Magnetic moments of Zn3Fe4O6F6 (I-42m)

The starting structure is that of Zn3Sb4O6F6 (I-43m), with Sb replaced by Fe.

VASP relaxed the atoms and the lattice in PBE+U, with PBE PAW potentials (O, F, Fe_pv, Zn), a 520 eV cutoff, Gaussian smearing of 0.05 eV, U = 5.3 eV on Fe d and 4×4×4 k-points along the computed cell's own vectors. r2SCAN was run once at that geometry, with no U, from the same starting spins. The spins are collinear and spin–orbit coupling is left out, so no moment has an orbital part. An atom's moment is the part within a sphere round it, so the atoms' moments needn't add up to the cell's. In a test, such moments on V to Ni lay typically 0.2 to 0.4 μB from measured ordered moments. In a test, a search of spin orders like the one below ended with antiparallel spins for three in four known antiferromagnets, and with parallel ones for seven in eight ferromagnets.

Computing times, on virtual CPUs of a shared server
Method | k-points | Work | Runs | Total CPU time
PBE+U (VASP) | 4×4×4 | 1 cell of 19 atoms, relaxed | 6 | 2.4 h
r2SCAN (VASP) | 4×4×4 | 1 cell of 19 atoms, fixed geometry | 1 | 67 min
A total includes any relaxation, mostly from another method's geometry, and further runs for band edges, spin states, other properties or references, whose cells and meshes can differ.

A machine-learned potential finds that the relaxed structure, once disturbed, distorts and gains about 262 meV per atom or more. The relaxed crystal lies within 0.1 Å of the higher symmetry I-43m. In a test of crystals so near a higher symmetry, about one in twenty had stopped over 1 meV per atom short of its minimum. The PBE+U formation energy is against the pure elements, each relaxed by the same method but with no U on Fe. It includes the fitted corrections of Wang et al. (2021) that the Materials Project uses: −0.687 eV for each O, −0.462 eV for each F and −2.256 eV for each Fe. In a test on known compounds, such values lay typically 0.05 eV per atom from measured enthalpies, and over 0.18 in one case of ten. It doesn't show whether the crystal is stable against other compounds.

The crystal is tetragonal (I-42m). Its 19-atom cell in JSON:
{"lattice_angstrom": [[-4.1002, 4.1161, 4.1002], [4.1002, -4.1161, 4.1002], [4.1002, 4.1161, -4.1002]], "species": ["O", "O", "O", "O", "O", "O", "F", "F", "F", "F", "F", "F", "Fe", "Fe", "Fe", "Fe", "Zn", "Zn", "Zn"], "fractional": [[0.0, 0.7501, 0.7501], [0.2541, 0.0, 0.2541], [0.0, 0.2499, 0.2499], [0.7459, 0.0, 0.7459], [0.2499, 0.2499, 0.0], [0.7501, 0.7501, 0.0], [0.2486, 0.7486, 0.5], [0.7514, 0.2514, 0.5], [0.5, 0.2514, 0.7514], [0.5, 0.7486, 0.2486], [0.75, 0.5, 0.25], [0.25, 0.5, 0.75], [0.2756, 0.0, 0.9995], [0.9995, 0.0, 0.2756], [0.0005, 0.2761, 0.0005], [0.7244, 0.7239, 0.7244], [0.0, 0.5, 0.5], [0.5, 0.0, 0.5], [0.5, 0.5, 0.0]]}

Spin moments in μB, in the same order of atoms:
PBE+U: 0.00 0.31 0.00 −0.31 0.00 0.00 0.00 0.00 0.00 0.00 0.00 0.00 4.13 4.13 −4.13 −4.13 0.00 0.00 0.00
r2SCAN: 0.00 0.39 0.00 −0.39 0.00 0.00 0.00 0.00 0.00 0.00 0.00 0.00 3.89 3.89 −3.89 −3.89 0.00 0.00 0.00

Net spin moment of the 19-atom cell: PBE+U gives 0.00 μB, r2SCAN gives 0.00 μB
Formation energy: PBE+U gives −1.763 eV/atom
Volume: PBE+U gives 14.57 Å³ per atom

In PBE+U the state given has antiparallel spins that cancel, and a gap at the computed k-points. Its spins started with sizes of 5 μB on Fe. The crystal was first relaxed from a start with parallel spins, and two other patterns of signs were then tried at that geometry. The lower lay 130 meV per atom of Fe below the first state, so it was relaxed in its turn and is the one given. The first had parallel spins, with a net moment of 20.00 μB for this cell. An order that wasn't tried may lie lower. The relaxation kept the symmetry of the atoms and their starting spins. Any distortions of under 0.02 Å were then averaged out. The crystal started in the space group I-43m and ended in I-42m. That change may belong to this one state at 0 K, and need not be seen in a sample.